Relaxed structures: LiAuSn

Films of LiAuSn with (11-20) faces were cut to different thicknesses. Each has the bulk's composition, and bare surfaces. The in-plane lattice was held at the bulk's, and all atoms relaxed.

The (11-20) surface of LiAuSn (P63/mmc), 4.7 Å film, relaxed in PBE (GPAW):
12
Lattice="6.1452 0 0 0 8.2151 0 0 0 15.3715" pbc="T T F"
Sn 1.536 1.289 6.281
Sn 4.609 6.926 6.281
Au 4.609 1.465 6.721
Li 0 4.108 6.75
Li 3.073 4.108 6.75
Au 1.536 6.75 6.721
Li 0 0 8.622
Li 3.073 0 8.622
Au 1.536 2.643 8.651
Au 4.609 5.572 8.651
Sn 4.609 2.818 9.09
Sn 1.536 5.397 9.09

The (11-20) surface of LiAuSn (P63/mmc), 7.1 Å film, relaxed in PBE (GPAW):
18
Lattice="6.1452 0 0 0 8.2151 0 0 0 17.7431" pbc="T T F"
Sn 1.536 1.305 6.305
Sn 4.609 6.91 6.305
Li 0 4.108 6.6
Li 3.073 4.108 6.6
Au 4.609 1.407 6.655
Au 1.536 6.808 6.655
Li 0 0 8.872
Li 3.073 0 8.872
Au 1.536 2.473 8.872
Sn 4.609 2.976 8.872
Sn 1.536 5.239 8.872
Au 4.609 5.742 8.872
Au 4.609 1.407 11.088
Li 0 4.108 11.143
Li 3.073 4.108 11.143
Au 1.536 6.808 11.088
Sn 1.536 1.305 11.438
Sn 4.609 6.91 11.438

The (11-20) surface of LiAuSn (P63/mmc), 9.5 Å film, relaxed in PBE (GPAW):
24
Lattice="6.1452 0 0 0 8.2151 0 0 0 20.1146" pbc="T T F"
Sn 1.536 1.377 6.228
Sn 4.609 6.838 6.228
Au 4.609 1.35 6.656
Li 0 4.108 6.704
Li 3.073 4.108 6.704
Au 1.536 6.865 6.656
Li 0 0 8.714
Li 3.073 0 8.714
Au 1.536 2.598 8.756
Au 4.609 5.617 8.756
Sn 4.609 2.832 8.933
Sn 1.536 5.383 8.933
Sn 1.536 1.275 11.181
Sn 4.609 6.94 11.181
Au 4.609 1.51 11.359
Li 0 4.108 11.4
Li 3.073 4.108 11.4
Au 1.536 6.705 11.359
Li 0 0 13.41
Li 3.073 0 13.41
Au 1.536 2.757 13.459
Au 4.609 5.458 13.459
Sn 4.609 2.731 13.886
Sn 1.536 5.484 13.886
